Relaxed structures: Zr3TiAs4

One point defect at a time was put into Zr3TiAs4: As vacancy (site 1 of 4); Zr vacancy (site 3 of 3). The perfect cell has 32 atoms. Its lattice was held, and the atoms relaxed.

A neutral As vacancy (site 1 of 4) in Zr3TiAs4 (P3m1), 32-atom cell, relaxed in r2SCAN:
{"group": "P3m1", "cell": {"a": 7.574, "c": 12.678}, "sites": [["As", "1a", 0, 0, 0.8626], ["As", "1c", "2/3", "1/3", 0.1114], ["As", "1c", "2/3", "1/3", 0.6084], ["As", "3d", 0.0018, 0.5009, 0.8639], ["As", "3d", 0.1675, 0.3349, 0.6043], ["As", "3d", 0.1688, 0.3376, 0.1274], ["As", "3d", 0.3347, 0.1673, 0.3499], ["Ti", "1a", 0, 0, 0.2252], ["Ti", "3d", 0.5138, 0.0275, 0.2234], ["Zr", "1a", 0, 0, 0.4851], ["Zr", "1b", "1/3", "2/3", 0.0023], ["Zr", "1b", "1/3", "2/3", 0.7266], ["Zr", "3d", 0.3275, 0.1637, 0.9987], ["Zr", "3d", 0.3321, 0.1661, 0.7276], ["Zr", "3d", 0.5058, 0.0115, 0.4869]]}

A neutral As vacancy (site 1 of 4) in Zr3TiAs4 (P3m1), 32-atom cell, relaxed in PBEsol:
{"group": "P3m1", "cell": {"a": 7.478, "c": 12.606}, "sites": [["As", "1a", 0, 0, 0.8623], ["As", "1c", "2/3", "1/3", 0.1117], ["As", "1c", "2/3", "1/3", 0.608], ["As", "3d", 0.0015, 0.5007, 0.8641], ["As", "3d", 0.1674, 0.3348, 0.6044], ["As", "3d", 0.1687, 0.3374, 0.1276], ["As", "3d", 0.3346, 0.1673, 0.3494], ["Ti", "1a", 0, 0, 0.2252], ["Ti", "3d", 0.5127, 0.0254, 0.2234], ["Zr", "1a", 0, 0, 0.4854], ["Zr", "1b", "1/3", "2/3", 0.0026], ["Zr", "1b", "1/3", "2/3", 0.7263], ["Zr", "3d", 0.3266, 0.1633, 0.9992], ["Zr", "3d", 0.3323, 0.1662, 0.7272], ["Zr", "3d", 0.5051, 0.0102, 0.4869]]}

A neutral Zr vacancy (site 3 of 3) in Zr3TiAs4 (P3m1), 32-atom cell, relaxed in r2SCAN:
{"group": "P3m1", "cell": {"a": 7.574, "c": 12.678}, "sites": [["As", "1a", 0, 0, 0.8635], ["As", "1b", "1/3", "2/3", 0.349], ["As", "1c", "2/3", "1/3", 0.1191], ["As", "1c", "2/3", "1/3", 0.6068], ["As", "3d", 0.0014, 0.5007, 0.8628], ["As", "3d", 0.1603, 0.3205, 0.6004], ["As", "3d", 0.167, 0.3341, 0.1243], ["As", "3d", 0.3312, 0.1656, 0.3508], ["Ti", "1a", 0, 0, 0.2323], ["Ti", "3d", 0.5056, 0.0112, 0.2289], ["Zr", "1b", "1/3", "2/3", 0.7262], ["Zr", "1b", "1/3", "2/3", 0.9982], ["Zr", "3d", 0.0005, 0.5003, 0.4854], ["Zr", "3d", 0.3312, 0.1656, 0.7272], ["Zr", "3d", 0.3326, 0.1663, 0.999]]}

A neutral Zr vacancy (site 3 of 3) in Zr3TiAs4 (P3m1), 32-atom cell, relaxed in PBEsol:
{"group": "P3m1", "cell": {"a": 7.478, "c": 12.606}, "sites": [["As", "1a", 0, 0, 0.8637], ["As", "1b", "1/3", "2/3", 0.3484], ["As", "1c", "2/3", "1/3", 0.12], ["As", "1c", "2/3", "1/3", 0.6064], ["As", "3d", 0.0027, 0.5014, 0.8626], ["As", "3d", 0.1571, 0.3142, 0.5981], ["As", "3d", 0.1675, 0.335, 0.1252], ["As", "3d", 0.3278, 0.1639, 0.3519], ["Ti", "1a", 0, 0, 0.2304], ["Ti", "3d", 0.5054, 0.0108, 0.2292], ["Zr", "1b", "1/3", "2/3", 0.7234], ["Zr", "1b", "1/3", "2/3", 0.999], ["Zr", "3d", 0.0013, 0.5006, 0.486], ["Zr", "3d", 0.3319, 0.166, 0.7272], ["Zr", "3d", 0.3322, 0.1661, 0.9997]]}
